Relaxed structures: Cs4PBr

One point defect at a time was put into Cs4PBr: P vacancy; Br vacancy; Cs vacancy (next to 1 Br, 6 Cs and 3 P). The perfect cell has 24 atoms. Its lattice was held, and the atoms relaxed.

A neutral P vacancy in Cs4PBr (R-3m), 24-atom cell, relaxed in PBE:
{"group": "R-3m", "cell": {"a": 12.48, "c": 29.001}, "sites": [["Br", "3b", 0, 0, 0.5], ["Br", "9d", 0, 0.5, 0.5], ["Cs", "6c", 0, 0, 0.1248], ["Cs", "6c", 0, 0, 0.3679], ["Cs", "18h", 0.0063, 0.5032, 0.1165], ["Cs", "18h", 0.0193, 0.5096, 0.3656], ["P", "9e", 0, 0.5, 0]]}

A neutral Br vacancy in Cs4PBr (R-3m), 24-atom cell, relaxed in PBE:
{"group": "R-3m", "cell": {"a": 12.48, "c": 29.001}, "sites": [["Br", "9e", 0, 0.5, 0], ["Cs", "6c", 0, 0, 0.1384], ["Cs", "6c", 0, 0, 0.3847], ["Cs", "18h", 0.0013, 0.5007, 0.1377], ["Cs", "18h", 0.0099, 0.5049, 0.385], ["P", "3b", 0, 0, 0.5], ["P", "9d", 0, 0.5, 0.5]]}

A neutral Cs vacancy (next to 1 Br, 6 Cs and 3 P) in Cs4PBr (R-3m), 24-atom cell, relaxed in PBE:
{"group": "R3m", "cell": {"a": 12.48, "c": 29.001}, "sites": [["Br", "3a", 0, 0, 0.0015], ["Br", "9b", 0.1676, 0.3352, 0.3334], ["Cs", "3a", 0, 0, 0.1353], ["Cs", "3a", 0, 0, 0.3887], ["Cs", "3a", 0, 0, 0.6195], ["Cs", "9b", 0.0132, 0.5066, 0.6119], ["Cs", "9b", 0.1688, 0.3376, 0.1925], ["Cs", "9b", 0.1692, 0.3384, 0.7149], ["Cs", "9b", 0.1888, 0.3777, 0.4794], ["P", "3a", 0, 0, 0.5043], ["P", "9b", 0.1742, 0.3483, 0.8305]]}
